Relaxed structures: Ge9Si5

In Ge9Si5, one Ge atom in 18 (site 1 of 9) was replaced by B, Al or P. All runs used one cell of 28 atoms, in which the atoms and the lattice relaxed.

Ge9Si5 (Imm2), relaxed in PBEsol (GPAW):
{"group": "Imm2", "cell": {"a": 3.955, "b": 3.957, "c": 39.11}, "sites": [["Ge", "2a", 0, 0, 0.1085], ["Ge", "2a", 0, 0, 0.3938], ["Ge", "2a", 0, 0, 0.6789], ["Ge", "2a", 0, 0, 0.8203], ["Ge", "2a", 0, 0, 0.9642], ["Ge", "2b", 0, 0.5, 0.0012], ["Ge", "2b", 0, 0.5, 0.2834], ["Ge", "2b", 0, 0.5, 0.5715], ["Ge", "2b", 0, 0.5, 0.8569], ["Si", "2a", 0, 0, 0.2481], ["Si", "2a", 0, 0, 0.5363], ["Si", "2b", 0, 0.5, 0.1436], ["Si", "2b", 0, 0.5, 0.429], ["Si", "2b", 0, 0.5, 0.7144]]}

B substituting for Ge (site 1 of 9) in Ge9Si5 (Imm2), 1 in 18, relaxed in PBEsol (GPAW):
28
Lattice="-3.9161 3.901 0 -3.916 -3.9009 0 1.958 1.9504 19.3111" pbc="T T T"
Ge -3.916 0 0.048
B 0 0 0.062
Si -3.916 -2.168 1.192
Si -3.916 2.168 1.192
Ge -1.958 -1.95 2.586
Ge -1.958 1.95 2.585
Ge -5.833 -0.001 4.051
Ge -1.999 0.001 4.051
Si 0 0 5.403
Si -3.916 0 5.48
Ge -3.913 -1.97 6.842
Ge -3.919 1.97 6.842
Si -1.958 -1.95 8.249
Si -1.958 1.95 8.236
Si -5.868 -0.007 9.578
Si -1.965 0.007 9.578
Ge -3.916 0 10.978
Ge 0 0 10.965
Ge 0.024 1.947 12.437
Ge -3.94 1.954 12.437
Ge -1.958 1.95 13.836
Ge -1.958 -1.95 13.929
Ge -1.959 0.049 15.356
Ge -1.957 3.852 15.356
Si -3.916 0 16.742
Si 0 0 16.74
Ge -4.127 1.951 18.148
Ge 0.211 1.95 18.148

Al substituting for Ge (site 1 of 9) in Ge9Si5 (Imm2), 1 in 18, relaxed in PBEsol (GPAW):
28
Lattice="-3.9471 3.9488 0 -3.9479 -3.9496 0 1.974 1.9748 19.7191" pbc="T T T"
Ge -3.948 0 0.035
Al 0 0 0.053
Si -3.948 -1.955 1.456
Si -3.947 1.954 1.456
Ge -1.974 -1.975 2.832
Ge -1.974 1.974 2.833
Ge -5.939 0 4.305
Ge -1.956 -0.001 4.305
Si -3.948 0 5.665
Si 0 0 5.698
Ge -3.949 -1.967 7.072
Ge -3.946 1.966 7.072
Si -1.974 -1.975 8.46
Si -1.974 1.974 8.465
Si -5.924 0.002 9.784
Si -1.971 -0.003 9.784
Ge -3.948 0 11.168
Ge 0 0 11.174
Ge -3.94 1.973 12.616
Ge -0.007 1.976 12.616
Ge -1.974 -1.975 14.046
Ge -1.974 1.974 14.076
Ge -1.973 -0.016 15.507
Ge -1.974 3.965 15.507
Si -3.948 0 16.902
Si 0 0 16.903
Ge -3.953 1.974 18.28
Ge 0.006 1.975 18.28

P substituting for Ge (site 1 of 9) in Ge9Si5 (Imm2), 1 in 18, relaxed in PBEsol (GPAW):
28
Lattice="-3.9525 3.9676 0 -3.948 -3.9631 0 1.974 1.9815 19.3721" pbc="T T T"
Ge -3.95 0.002 0.08
P 0 0 0.062
Si -3.949 -2.029 1.363
Si -3.951 2.034 1.363
Ge -1.974 -1.982 2.727
Ge -1.976 1.984 2.728
Ge -5.898 0.003 4.168
Ge -2.002 0.001 4.168
Si 0 0 5.517
Si -3.95 0.002 5.565
Ge -3.948 -1.992 6.911
Ge -3.952 1.996 6.911
Si -1.974 -1.982 8.301
Si -1.976 1.984 8.296
Si -5.92 0.001 9.599
Si -1.98 0.004 9.599
Ge -3.95 0.002 10.985
Ge 0 0 10.977
Ge -3.964 1.987 12.417
Ge 0.012 1.981 12.417
Ge -1.976 1.984 13.828
Ge -1.974 -1.982 13.882
Ge -1.975 0.033 15.295
Ge -1.977 3.935 15.295
Si -3.95 0.002 16.667
Si 0 0 16.667
Ge -3.963 1.985 18.023
Ge 0.01 1.983 18.023
